Relaxed structures: Si5CGe4

Films of Si5CGe4 with (100) faces were cut to different thicknesses. Each has the bulk's composition, and bare surfaces. Indices refer to the conventional cell of the ordered crystal (Imm2). The in-plane lattice was held at the bulk's, and all atoms relaxed.

The (100) surface of Si5CGe4 (Imm2), 3.7 Å film, relaxed in PBEsol:
20
Lattice="18.8302 0 0 0 5.266 0 0 0 14.866" pbc="T T F"
Ge 3.521 3.713 6.11
Ge 7.397 3.721 6.059
Ge 11.433 3.721 6.059
Ge 15.309 3.713 6.11
Si 9.415 2.791 6.987
Si 5.442 2.84 7.238
Si 13.388 2.84 7.238
C 0 3.715 7.326
Si 7.783 0.297 7.438
Si 11.047 0.297 7.438
Si 1.632 2.93 7.428
Si 17.198 2.93 7.428
C 9.415 1.082 7.54
Si 3.973 0.207 7.628
Si 14.858 0.207 7.628
Si 0 0.158 7.879
Ge 2.018 1.088 8.807
Ge 5.894 1.08 8.756
Ge 12.936 1.08 8.756
Ge 16.812 1.088 8.807

The (100) surface of Si5CGe4 (Imm2), 5.6 Å film, relaxed in PBEsol:
30
Lattice="18.8302 0 0 0 5.266 0 0 0 16.732" pbc="T T F"
Ge 3.368 4.174 6.029
Ge 15.463 4.174 6.029
Ge 7.581 4.155 6.366
Ge 11.249 4.155 6.366
C 0 3.225 6.796
Si 5.405 3.168 6.884
Si 13.425 3.168 6.884
Si 1.688 2.652 6.977
Si 17.142 2.652 6.977
Si 9.415 2.778 7.107
Si 7.864 0.233 8.366
Si 10.966 0.233 8.366
Ge 1.888 0.623 8.366
Ge 16.943 0.623 8.366
Ge 5.715 1.333 8.366
C 9.415 1.326 8.366
Ge 13.115 1.333 8.366
Si 0 4.282 8.366
Si 4.147 4.809 8.366
Si 14.683 4.809 8.366
Si 9.415 2.778 9.625
Si 1.688 2.652 9.755
Si 17.142 2.652 9.755
Si 5.405 3.168 9.848
Si 13.425 3.168 9.848
C 0 3.225 9.936
Ge 7.581 4.155 10.365
Ge 11.249 4.155 10.365
Ge 3.368 4.174 10.703
Ge 15.463 4.174 10.703

The (100) surface of Si5CGe4 (Imm2), 7.5 Å film, relaxed in PBEsol:
40
Lattice="18.8302 0 0 0 5.266 0 0 0 18.5979" pbc="T T F"
Ge 3.472 4.124 5.865
Ge 15.358 4.124 5.865
Ge 7.648 4.01 6.305
Ge 11.182 4.01 6.305
Si 1.655 2.866 6.899
Si 17.175 2.866 6.899
Si 5.434 3.133 6.883
Si 13.396 3.133 6.883
C 0 3.568 7.048
Si 9.415 2.664 7.284
Si 3.93 5 8.149
Si 14.9 5 8.149
Si 7.839 0.079 8.347
Si 10.991 0.079 8.347
Ge 1.872 1.051 8.342
Ge 16.959 1.051 8.342
Ge 5.732 1.278 8.34
Ge 13.098 1.278 8.34
Si 0 4.791 8.415
C 9.415 1.187 8.496
C 0 3.82 10.101
Si 9.415 2.158 10.183
Si 1.576 2.712 10.251
Si 17.254 2.712 10.251
Ge 7.544 3.684 10.256
Ge 11.287 3.684 10.256
Ge 3.683 3.911 10.258
Ge 15.147 3.911 10.258
Si 5.485 2.367 10.449
Si 13.345 2.367 10.449
Si 0 0.031 11.314
C 9.415 0.935 11.549
Si 7.76 0.233 11.699
Si 11.07 0.233 11.699
Si 3.981 0.5 11.715
Si 14.849 0.5 11.715
Ge 1.767 1.377 12.293
Ge 17.063 1.377 12.293
Ge 5.943 1.491 12.733
Ge 12.887 1.491 12.733
